Relaxed structures: AuGa2

Films of AuGa2 with (111) faces were cut to different thicknesses. Each has the bulk's composition, and bare surfaces. The in-plane lattice was held at the bulk's, and all atoms relaxed.

The (111) surface of AuGa2 (Fm-3m), 3.5 Å film, relaxed in PBEsol:
3
Lattice="4.3031 0 0 -2.1515 3.7266 0 0 0 14.7567" pbc="T T F"
Ga 0 0 6.795
Au 0 2.484 7.378
Ga 2.152 1.242 7.962

The (111) surface of AuGa2 (Fm-3m), 7.0 Å film, relaxed in PBEsol:
6
Lattice="4.3031 0 0 -2.1515 3.7266 0 0 0 18.2702" pbc="T T F"
Ga 0 0 6.62
Au 0 2.484 7.359
Ga 2.152 1.242 8.249
Ga 0 2.484 10.021
Au 2.152 1.242 10.911
Ga 0 0 11.65

The (111) surface of AuGa2 (Fm-3m), 10.5 Å film, relaxed in PBEsol:
9
Lattice="4.3031 0 0 -2.1515 3.7266 0 0 0 21.7836" pbc="T T F"
Ga 0 0 6.537
Au 0 2.484 7.33
Ga 2.152 1.242 8.228
Ga 0 2.484 9.984
Au 2.152 1.242 10.892
Ga 0 0 11.8
Ga 2.152 1.242 13.556
Au 0 0 14.453
Ga 0 2.484 15.247

The (111) surface of AuGa2 (Fm-3m), 14.1 Å film, relaxed in PBEsol:
12
Lattice="4.3031 0 0 -2.1515 3.7266 0 0 0 25.2971" pbc="T T F"
Ga 0 0 6.61
Au 0 2.484 7.364
Ga 2.152 1.242 8.224
Ga 0 2.484 10.014
Au 2.152 1.242 10.896
Ga 0 0 11.752
Ga 2.152 1.242 13.545
Au 0 0 14.401
Ga 0 2.484 15.283
Ga 0 0 17.073
Au 0 2.484 17.933
Ga 2.152 1.242 18.687
